Relaxed structures: TiSn2S4Se2

One point defect at a time was put into TiSn2S4Se2: S vacancy (next to 3 Sn); Ti vacancy. The perfect cell has 36 atoms. Its lattice was held, and the atoms relaxed.

A neutral S vacancy (next to 3 Sn) in TiSn2S4Se2 (P-3m1), 36-atom cell, relaxed in PBE+D3(BJ) (GPAW):
{"group": "P3m1", "cell": {"a": 7.27, "c": 17.369}, "sites": [["S", "1a", 0, 0, 0.9266], ["S", "1b", "1/3", "2/3", 0.0767], ["S", "1b", "1/3", "2/3", 0.7663], ["S", "3d", 0.0025, 0.5012, 0.2316], ["S", "3d", 0.3325, 0.1663, 0.0772], ["S", "3d", 0.3341, 0.167, 0.7661], ["S", "3d", 0.5003, 0.0007, 0.9253], ["Se", "1a", 0, 0, 0.5852], ["Se", "1b", "1/3", "2/3", 0.411], ["Se", "3d", 0.0008, 0.5004, 0.5849], ["Se", "3d", 0.3378, 0.1689, 0.4158], ["Sn", "1c", "2/3", "1/3", 0.317], ["Sn", "1c", "2/3", "1/3", 0.6797], ["Sn", "3d", 0.1651, 0.3303, 0.3187], ["Sn", "3d", 0.1666, 0.3333, 0.6805], ["Ti", "1c", "2/3", "1/3", 0.0099], ["Ti", "3d", 0.1706, 0.3411, 0.9979]]}

A neutral Ti vacancy in TiSn2S4Se2 (P-3m1), 36-atom cell, spin-polarized, relaxed in PBE+D3(BJ) (GPAW):
{"group": "P-3m1", "cell": {"a": 7.27, "c": 17.369}, "sites": [["S", "2d", "1/3", "2/3", 0.2265], ["S", "2d", "1/3", "2/3", 0.9219], ["S", "6i", 0.1663, 0.3326, 0.7724], ["S", "6i", 0.1742, 0.3484, 0.0712], ["Se", "2d", "1/3", "2/3", 0.5908], ["Se", "6i", 0.167, 0.334, 0.4092], ["Sn", "2c", 0, 0, 0.3138], ["Sn", "6i", 0.0006, 0.5003, 0.6866], ["Ti", "3e", 0, 0.5, 0]]}
